Relaxed structures: SrCuGaSi2

Films of SrCuGaSi2 with (100) faces were cut to different thicknesses. Each has the bulk's composition, and bare surfaces. The in-plane lattice was held at the bulk's, and all atoms relaxed.

SrCuGaSi2 (I-4m2), relaxed in PBEsol:
{"group": "I-4m2", "cell": {"a": 4.251, "c": 9.959}, "sites": [["Cu", "2d", 0, 0.5, 0.75], ["Ga", "2c", 0, 0.5, 0.25], ["Si", "4e", 0, 0, 0.3804], ["Sr", "2a", 0, 0, 0]]}

The (100) surface of SrCuGaSi2 (I-4m2), 4.3 Å film, relaxed in r2SCAN:
10
Lattice="10.0236 0 0 0 4.2883 0 0 0 15.1275" pbc="T T F"
Ga 7.587 0 6.233
Sr 4.898 2.144 6.296
Si 8.952 2.144 6.545
Si 1.294 2.144 6.577
Cu 2.328 0 6.829
Cu 7.34 2.144 8.298
Si 3.94 0 8.583
Si 6.306 0 8.551
Sr 9.91 0 8.831
Ga 2.575 2.144 8.894

The (100) surface of SrCuGaSi2 (I-4m2), 4.3 Å film, relaxed in PBEsol:
10
Lattice="9.9583 0 0 0 4.2509 0 0 0 15.1275" pbc="T T F"
Ga 7.518 0 6.236
Sr 4.861 2.125 6.324
Si 8.89 2.125 6.541
Si 1.3 2.125 6.57
Cu 2.327 0 6.821
Cu 7.306 2.125 8.306
Si 3.911 0 8.586
Si 6.279 0 8.558
Sr 9.84 0 8.803
Ga 2.539 2.125 8.892

The (100) surface of SrCuGaSi2 (I-4m2), 6.4 Å film, relaxed in r2SCAN:
15
Lattice="10.0236 0 0 0 4.2883 0 0 0 17.255" pbc="T T F"
Ga 7.541 0 6.247
Si 1.258 2.144 6.369
Sr 5.031 2.144 6.417
Si 8.876 2.144 6.531
Cu 2.329 0 6.796
Si 3.933 0 8.627
Si 6.324 0 8.627
Sr 9.914 0 8.627
Ga 2.395 2.144 8.627
Cu 7.552 2.144 8.627
Cu 2.329 0 10.459
Si 8.876 2.144 10.724
Sr 5.031 2.144 10.838
Si 1.258 2.144 10.886
Ga 7.541 0 11.008

The (100) surface of SrCuGaSi2 (I-4m2), 6.4 Å film, relaxed in PBEsol:
15
Lattice="9.9583 0 0 0 4.2509 0 0 0 17.255" pbc="T T F"
Ga 7.479 0 6.261
Si 1.258 2.125 6.365
Sr 4.99 2.125 6.457
Si 8.816 2.125 6.553
Cu 2.32 0 6.799
Si 3.908 0 8.627
Si 6.297 0 8.627
Sr 9.855 0 8.627
Ga 2.375 2.125 8.627
Cu 7.504 2.125 8.627
Cu 2.32 0 10.456
Si 8.816 2.125 10.701
Sr 4.99 2.125 10.798
Si 1.258 2.125 10.89
Ga 7.479 0 10.994

The (100) surface of SrCuGaSi2 (I-4m2), 8.5 Å film, relaxed in r2SCAN:
20
Lattice="10.0236 0 0 0 4.2883 0 0 0 19.3825" pbc="T T F"
Ga 7.594 0 6.275
Si 1.232 2.144 6.374
Sr 5.078 2.144 6.412
Si 8.84 2.144 6.583
Cu 2.279 0 6.738
Si 6.283 0 8.541
Si 3.872 0 8.569
Ga 2.457 2.144 8.559
Sr 9.968 0 8.68
Cu 7.527 2.144 8.712
Cu 2.515 0 10.671
Sr 4.957 2.144 10.702
Ga 7.468 0 10.824
Si 1.271 2.144 10.841
Si 8.884 2.144 10.813
Cu 7.291 2.144 12.645
Si 3.828 0 12.799
Sr 0.066 0 12.97
Si 6.244 0 13.008
Ga 2.582 2.144 13.107

The (100) surface of SrCuGaSi2 (I-4m2), 8.5 Å film, relaxed in PBEsol:
20
Lattice="9.9583 0 0 0 4.2509 0 0 0 19.3825" pbc="T T F"
Ga 7.529 0 6.281
Si 1.233 2.125 6.381
Sr 5.024 2.125 6.452
Si 8.782 2.125 6.621
Cu 2.281 0 6.75
Si 6.253 0 8.541
Si 3.848 0 8.584
Ga 2.433 2.125 8.573
Sr 9.906 0 8.689
Cu 7.482 2.125 8.719
Cu 2.503 0 10.663
Sr 4.927 2.125 10.694
Ga 7.412 0 10.81
Si 1.274 2.125 10.841
Si 8.827 2.125 10.799
Cu 7.261 2.125 12.633
Si 3.803 0 12.762
Sr 0.045 0 12.931
Si 6.212 0 13.002
Ga 2.55 2.125 13.102
